Relaxed structures: Ti2MoCN2

In Ti2MoCN2, every Ti atom was replaced by Zr, Ru or Hf. Each began in the structure of Ti2MoCN2, and the atoms and the lattice relaxed within its symmetry.

Hf2MoCN2 (P3m1), held on the lattice of Ti2MoCN2, relaxed in PBEsol (VASP):
{"group": "P3m1", "cell": {"a": 2.998, "c": 7.433}, "sites": [["C", "1b", "1/3", "2/3", 0.1762], ["Hf", "1a", 0, 0, 0.0059], ["Hf", "1b", "1/3", "2/3", 0.6589], ["Mo", "1c", "2/3", "1/3", 0.329], ["N", "1a", 0, 0, 0.4998], ["N", "1c", "2/3", "1/3", 0.8302]]}
